Relaxed structures: PtPdGe2

Films of PtPdGe2 with (010) faces were cut to different thicknesses. Each has the bulk's composition, and bare surfaces. Indices refer to the conventional cell of the ordered crystal (Pmc21). The in-plane lattice was held at the bulk's, and all atoms relaxed.

The (010) surface of PtPdGe2 (Pmc21), 6.3 Å film, relaxed in PBE (VASP):
8
Lattice="5.8013 0 0 0 3.6972 0 0 0 18.4956" pbc="T T F"
Pt 3.114 0 6.832
Ge 4.679 1.849 7.106
Ge 0.962 0 8.016
Pd 2.847 1.849 9.002
Pd 5.748 1.849 9.494
Ge 3.863 0 10.48
Ge 1.778 1.849 11.39
Pt 0.214 0 11.664

The (010) surface of PtPdGe2 (Pmc21), 12.5 Å film, relaxed in PBE (VASP):
16
Lattice="5.8013 0 0 0 3.6972 0 0 0 24.756" pbc="T T F"
Pt 3.124 0 6.785
Ge 4.717 1.849 7.077
Ge 1.001 0 8.034
Pd 2.856 1.849 8.966
Pd 5.764 1.849 9.567
Ge 3.986 0 10.279
Ge 1.772 1.849 11.321
Pt 5.786 0 12.012
Pt 2.885 0 12.744
Ge 4.672 1.849 13.435
Ge 1.085 0 14.477
Pd 2.864 1.849 15.189
Pd 5.756 1.849 15.79
Ge 3.902 0 16.722
Ge 1.817 1.849 17.679
Pt 0.224 0 17.971

The (010) surface of PtPdGe2 (Pmc21), 18.8 Å film, relaxed in PBE (VASP):
24
Lattice="5.8013 0 0 0 3.6972 0 0 0 31.0163" pbc="T T F"
Pt 3.142 0 6.787
Ge 4.739 1.849 7.078
Ge 1.011 0 8.023
Pd 2.865 1.849 8.963
Pd 5.781 1.849 9.568
Ge 3.996 0 10.267
Ge 1.792 1.849 11.323
Pt 5.791 0 12.001
Pt 2.885 0 12.751
Ge 4.682 1.849 13.413
Ge 1.059 0 14.461
Pd 2.864 1.849 15.166
Pd 5.765 1.849 15.85
Ge 3.96 0 16.556
Ge 1.781 1.849 17.603
Pt 5.786 0 18.265
Pt 2.891 0 19.015
Ge 4.693 1.849 19.693
Ge 1.095 0 20.75
Pd 2.88 1.849 21.448
Pd 5.766 1.849 22.053
Ge 3.912 0 22.993
Ge 1.839 1.849 23.938
Pt 0.242 0 24.23
